Relaxed structures: In7N3As3Sb

A uniaxial stress strained In7N3As3Sb along [001]. Positive strain is tensile. Indices refer to the conventional cell of the ordered crystal (Imm2). The atoms and the rest of the lattice relaxed, so that the only stress is the imposed one.

In7N3As3Sb (Imm2), relaxed in r2SCAN+D3(BJ):
{"group": "Imm2", "cell": {"a": 4.011, "b": 4.033, "c": 39.132}, "sites": [["As", "2b", 0, 0.5, 0.1275], ["As", "2b", 0, 0.5, 0.2932], ["As", "2b", 0, 0.5, 0.7103], ["In", "2a", 0, 0, 0.0357], ["In", "2a", 0, 0, 0.1686], ["In", "2a", 0, 0, 0.3345], ["In", "2a", 0, 0, 0.4853], ["In", "2a", 0, 0, 0.586], ["In", "2a", 0, 0, 0.7517], ["In", "2a", 0, 0, 0.8876], ["N", "2b", 0, 0.5, 0.0119], ["N", "2b", 0, 0.5, 0.5593], ["N", "2b", 0, 0.5, 0.8616], ["Sb", "2b", 0, 0.5, 0.4369]]}

In7N3As3Sb (Imm2), relaxed in HSE06:
{"group": "Imm2", "cell": {"a": 4.006, "b": 4.051, "c": 39.302}, "sites": [["As", "2a", 0, 0, 0.1276], ["As", "2a", 0, 0, 0.2933], ["As", "2a", 0, 0, 0.7104], ["In", "2b", 0, 0.5, 0.0354], ["In", "2b", 0, 0.5, 0.1686], ["In", "2b", 0, 0.5, 0.3345], ["In", "2b", 0, 0.5, 0.4848], ["In", "2b", 0, 0.5, 0.5859], ["In", "2b", 0, 0.5, 0.7517], ["In", "2b", 0, 0.5, 0.8878], ["N", "2a", 0, 0, 0.0116], ["N", "2a", 0, 0, 0.5593], ["N", "2a", 0, 0, 0.8618], ["Sb", "2a", 0, 0, 0.4372]]}

In7N3As3Sb (Imm2), relaxed in HSEsol:
{"group": "Imm2", "cell": {"a": 3.972, "b": 4.016, "c": 38.852}, "sites": [["As", "2b", 0, 0.5, 0.1275], ["As", "2b", 0, 0.5, 0.2934], ["As", "2b", 0, 0.5, 0.7104], ["In", "2a", 0, 0, 0.0354], ["In", "2a", 0, 0, 0.1685], ["In", "2a", 0, 0, 0.3347], ["In", "2a", 0, 0, 0.485], ["In", "2a", 0, 0, 0.5856], ["In", "2a", 0, 0, 0.7517], ["In", "2a", 0, 0, 0.8878], ["N", "2b", 0, 0.5, 0.0117], ["N", "2b", 0, 0.5, 0.5592], ["N", "2b", 0, 0.5, 0.8619], ["Sb", "2b", 0, 0.5, 0.4373]]}

In7N3As3Sb (Imm2), -0.8% uniaxial strain along [001], relaxed in r2SCAN:
{"group": "Imm2", "cell": {"a": 4.037, "b": 4.057, "c": 39.071}, "sites": [["As", "2b", 0, 0.5, 0.1274], ["As", "2b", 0, 0.5, 0.2932], ["As", "2b", 0, 0.5, 0.7103], ["In", "2a", 0, 0, 0.0357], ["In", "2a", 0, 0, 0.1686], ["In", "2a", 0, 0, 0.3345], ["In", "2a", 0, 0, 0.4854], ["In", "2a", 0, 0, 0.5858], ["In", "2a", 0, 0, 0.7517], ["In", "2a", 0, 0, 0.8877], ["N", "2b", 0, 0.5, 0.012], ["N", "2b", 0, 0.5, 0.5591], ["N", "2b", 0, 0.5, 0.8616], ["Sb", "2b", 0, 0.5, 0.437]]}

In7N3As3Sb (Imm2), -0.8% uniaxial strain along [001], relaxed in PBEsol:
{"group": "Imm2", "cell": {"a": 3.983, "b": 4.038, "c": 39.422}, "sites": [["As", "2b", 0, 0.5, 0.128], ["As", "2b", 0, 0.5, 0.2929], ["As", "2b", 0, 0.5, 0.7104], ["In", "2a", 0, 0, 0.0361], ["In", "2a", 0, 0, 0.1687], ["In", "2a", 0, 0, 0.3338], ["In", "2a", 0, 0, 0.4857], ["In", "2a", 0, 0, 0.5864], ["In", "2a", 0, 0, 0.7514], ["In", "2a", 0, 0, 0.8862], ["N", "2b", 0, 0.5, 0.0121], ["N", "2b", 0, 0.5, 0.5599], ["N", "2b", 0, 0.5, 0.8613], ["Sb", "2b", 0, 0.5, 0.437]]}

In7N3As3Sb (Imm2), -0.8% uniaxial strain along [001], relaxed in HSE06:
{"group": "Imm2", "cell": {"a": 4.024, "b": 4.057, "c": 38.98}, "sites": [["As", "2b", 0, 0.5, 0.1273], ["As", "2b", 0, 0.5, 0.2935], ["As", "2b", 0, 0.5, 0.7104], ["In", "2a", 0, 0, 0.0353], ["In", "2a", 0, 0, 0.1685], ["In", "2a", 0, 0, 0.3348], ["In", "2a", 0, 0, 0.485], ["In", "2a", 0, 0, 0.5855], ["In", "2a", 0, 0, 0.7518], ["In", "2a", 0, 0, 0.8881], ["N", "2b", 0, 0.5, 0.0117], ["N", "2b", 0, 0.5, 0.5589], ["N", "2b", 0, 0.5, 0.8619], ["Sb", "2b", 0, 0.5, 0.4372]]}

In7N3As3Sb (Imm2), -1.6% uniaxial strain along [001], relaxed in r2SCAN:
{"group": "Imm2", "cell": {"a": 4.052, "b": 4.066, "c": 38.756}, "sites": [["As", "2a", 0, 0, 0.1271], ["As", "2a", 0, 0, 0.2934], ["As", "2a", 0, 0, 0.7102], ["In", "2b", 0, 0.5, 0.0356], ["In", "2b", 0, 0.5, 0.1685], ["In", "2b", 0, 0.5, 0.3348], ["In", "2b", 0, 0.5, 0.4856], ["In", "2b", 0, 0.5, 0.5854], ["In", "2b", 0, 0.5, 0.7518], ["In", "2b", 0, 0.5, 0.8879], ["N", "2a", 0, 0, 0.0122], ["N", "2a", 0, 0, 0.5587], ["N", "2a", 0, 0, 0.8617], ["Sb", "2a", 0, 0, 0.4371]]}

In7N3As3Sb (Imm2), -1.6% uniaxial strain along [001], relaxed in PBEsol:
{"group": "Imm2", "cell": {"a": 3.992, "b": 4.055, "c": 39.104}, "sites": [["As", "2a", 0, 0, 0.1277], ["As", "2a", 0, 0, 0.2931], ["As", "2a", 0, 0, 0.7104], ["In", "2b", 0, 0.5, 0.0359], ["In", "2b", 0, 0.5, 0.1685], ["In", "2b", 0, 0.5, 0.3341], ["In", "2b", 0, 0.5, 0.4858], ["In", "2b", 0, 0.5, 0.586], ["In", "2b", 0, 0.5, 0.7514], ["In", "2b", 0, 0.5, 0.8863], ["N", "2a", 0, 0, 0.0123], ["N", "2a", 0, 0, 0.5596], ["N", "2a", 0, 0, 0.8615], ["Sb", "2a", 0, 0, 0.4373]]}

In7N3As3Sb (Imm2), -1.6% uniaxial strain along [001], relaxed in HSE06:
{"group": "Imm2", "cell": {"a": 4.045, "b": 4.062, "c": 38.666}, "sites": [["As", "2a", 0, 0, 0.127], ["As", "2a", 0, 0, 0.2937], ["As", "2a", 0, 0, 0.7103], ["In", "2b", 0, 0.5, 0.0352], ["In", "2b", 0, 0.5, 0.1684], ["In", "2b", 0, 0.5, 0.3353], ["In", "2b", 0, 0.5, 0.485], ["In", "2b", 0, 0.5, 0.5851], ["In", "2b", 0, 0.5, 0.752], ["In", "2b", 0, 0.5, 0.8886], ["N", "2a", 0, 0, 0.0118], ["N", "2a", 0, 0, 0.5585], ["N", "2a", 0, 0, 0.8621], ["Sb", "2a", 0, 0, 0.4372]]}

In7N3As3Sb (Imm2), -2.4% uniaxial strain along [001], relaxed in r2SCAN:
{"group": "Imm2", "cell": {"a": 4.068, "b": 4.076, "c": 38.441}, "sites": [["As", "2b", 0, 0.5, 0.1268], ["As", "2b", 0, 0.5, 0.2936], ["As", "2b", 0, 0.5, 0.7102], ["In", "2a", 0, 0, 0.0354], ["In", "2a", 0, 0, 0.1683], ["In", "2a", 0, 0, 0.3352], ["In", "2a", 0, 0, 0.4857], ["In", "2a", 0, 0, 0.585], ["In", "2a", 0, 0, 0.752], ["In", "2a", 0, 0, 0.8882], ["N", "2b", 0, 0.5, 0.0123], ["N", "2b", 0, 0.5, 0.5583], ["N", "2b", 0, 0.5, 0.8618], ["Sb", "2b", 0, 0.5, 0.4371]]}

In7N3As3Sb (Imm2), -2.4% uniaxial strain along [001], relaxed in PBEsol:
{"group": "Imm2", "cell": {"a": 4.001, "b": 4.07, "c": 38.786}, "sites": [["As", "2a", 0, 0, 0.1275], ["As", "2a", 0, 0, 0.2933], ["As", "2a", 0, 0, 0.7104], ["In", "2b", 0, 0.5, 0.0358], ["In", "2b", 0, 0.5, 0.1683], ["In", "2b", 0, 0.5, 0.3343], ["In", "2b", 0, 0.5, 0.4859], ["In", "2b", 0, 0.5, 0.5855], ["In", "2b", 0, 0.5, 0.7515], ["In", "2b", 0, 0.5, 0.8865], ["N", "2a", 0, 0, 0.0126], ["N", "2a", 0, 0, 0.5593], ["N", "2a", 0, 0, 0.8617], ["Sb", "2a", 0, 0, 0.4375]]}

In7N3As3Sb (Imm2), -2.4% uniaxial strain along [001], relaxed in r2SCAN+D3(BJ):
{"group": "Imm2", "cell": {"a": 4.056, "b": 4.062, "c": 38.196}, "sites": [["As", "2b", 0, 0.5, 0.1267], ["As", "2b", 0, 0.5, 0.2937], ["As", "2b", 0, 0.5, 0.7102], ["In", "2a", 0, 0, 0.0354], ["In", "2a", 0, 0, 0.1683], ["In", "2a", 0, 0, 0.3354], ["In", "2a", 0, 0, 0.4857], ["In", "2a", 0, 0, 0.5848], ["In", "2a", 0, 0, 0.752], ["In", "2a", 0, 0, 0.8882], ["N", "2b", 0, 0.5, 0.0124], ["N", "2b", 0, 0.5, 0.5582], ["N", "2b", 0, 0.5, 0.8619], ["Sb", "2b", 0, 0.5, 0.4371]]}

In7N3As3Sb (Imm2), -2.4% uniaxial strain along [001], relaxed in HSE06:
{"group": "Imm2", "cell": {"a": 4.065, "b": 4.069, "c": 38.352}, "sites": [["As", "2a", 0, 0, 0.2897], ["As", "2a", 0, 0, 0.7061], ["As", "2a", 0, 0, 0.8734], ["In", "2b", 0, 0.5, 0.015], ["In", "2b", 0, 0.5, 0.1643], ["In", "2b", 0, 0.5, 0.3317], ["In", "2b", 0, 0.5, 0.465], ["In", "2b", 0, 0.5, 0.6109], ["In", "2b", 0, 0.5, 0.7477], ["In", "2b", 0, 0.5, 0.9153], ["N", "2a", 0, 0, 0.1378], ["N", "2a", 0, 0, 0.442], ["N", "2a", 0, 0, 0.9881], ["Sb", "2a", 0, 0, 0.563]]}

In7N3As3Sb (Imm2), -2.4% uniaxial strain along [001], relaxed in HSEsol:
{"group": "Imm2", "cell": {"a": 4.033, "b": 4.034, "c": 37.911}, "sites": [["As", "2b", 0, 0.5, 0.2897], ["As", "2b", 0, 0.5, 0.7059], ["As", "2b", 0, 0.5, 0.8736], ["In", "2a", 0, 0, 0.0148], ["In", "2a", 0, 0, 0.1641], ["In", "2a", 0, 0, 0.3318], ["In", "2a", 0, 0, 0.4651], ["In", "2a", 0, 0, 0.611], ["In", "2a", 0, 0, 0.7476], ["In", "2a", 0, 0, 0.9156], ["N", "2b", 0, 0.5, 0.1377], ["N", "2b", 0, 0.5, 0.4422], ["N", "2b", 0, 0.5, 0.988], ["Sb", "2b", 0, 0.5, 0.5629]]}

In7N3As3Sb (Imm2), -2.4% uniaxial strain along [001], other dimensions held, relaxed in r2SCAN:
{"group": "Imm2", "cell": {"a": 4.022, "b": 4.048, "c": 38.441}, "sites": [["As", "2a", 0, 0, 0.1271], ["As", "2a", 0, 0, 0.2935], ["As", "2a", 0, 0, 0.7103], ["In", "2b", 0, 0.5, 0.0355], ["In", "2b", 0, 0.5, 0.1684], ["In", "2b", 0, 0.5, 0.335], ["In", "2b", 0, 0.5, 0.4855], ["In", "2b", 0, 0.5, 0.5852], ["In", "2b", 0, 0.5, 0.7519], ["In", "2b", 0, 0.5, 0.8879], ["N", "2a", 0, 0, 0.0122], ["N", "2a", 0, 0, 0.5587], ["N", "2a", 0, 0, 0.8618], ["Sb", "2a", 0, 0, 0.4372]]}

In7N3As3Sb (Imm2), -2.4% uniaxial strain along [001], other dimensions held, relaxed in PBEsol:
{"group": "Imm2", "cell": {"a": 3.975, "b": 4.022, "c": 38.786}, "sites": [["As", "2b", 0, 0.5, 0.1276], ["As", "2b", 0, 0.5, 0.2932], ["As", "2b", 0, 0.5, 0.7104], ["In", "2a", 0, 0, 0.0359], ["In", "2a", 0, 0, 0.1685], ["In", "2a", 0, 0, 0.3344], ["In", "2a", 0, 0, 0.4858], ["In", "2a", 0, 0, 0.5858], ["In", "2a", 0, 0, 0.7516], ["In", "2a", 0, 0, 0.8865], ["N", "2b", 0, 0.5, 0.0122], ["N", "2b", 0, 0.5, 0.5594], ["N", "2b", 0, 0.5, 0.8616], ["Sb", "2b", 0, 0.5, 0.4372]]}

In7N3As3Sb (Imm2), -2.4% uniaxial strain along [001], other dimensions held, relaxed in HSE06:
{"group": "Imm2", "cell": {"a": 4.008, "b": 4.049, "c": 38.352}, "sites": [["As", "2b", 0, 0.5, 0.127], ["As", "2b", 0, 0.5, 0.2939], ["As", "2b", 0, 0.5, 0.7104], ["In", "2a", 0, 0, 0.0351], ["In", "2a", 0, 0, 0.1683], ["In", "2a", 0, 0, 0.3353], ["In", "2a", 0, 0, 0.485], ["In", "2a", 0, 0, 0.5849], ["In", "2a", 0, 0, 0.752], ["In", "2a", 0, 0, 0.8884], ["N", "2b", 0, 0.5, 0.0119], ["N", "2b", 0, 0.5, 0.5585], ["N", "2b", 0, 0.5, 0.8622], ["Sb", "2b", 0, 0.5, 0.4373]]}
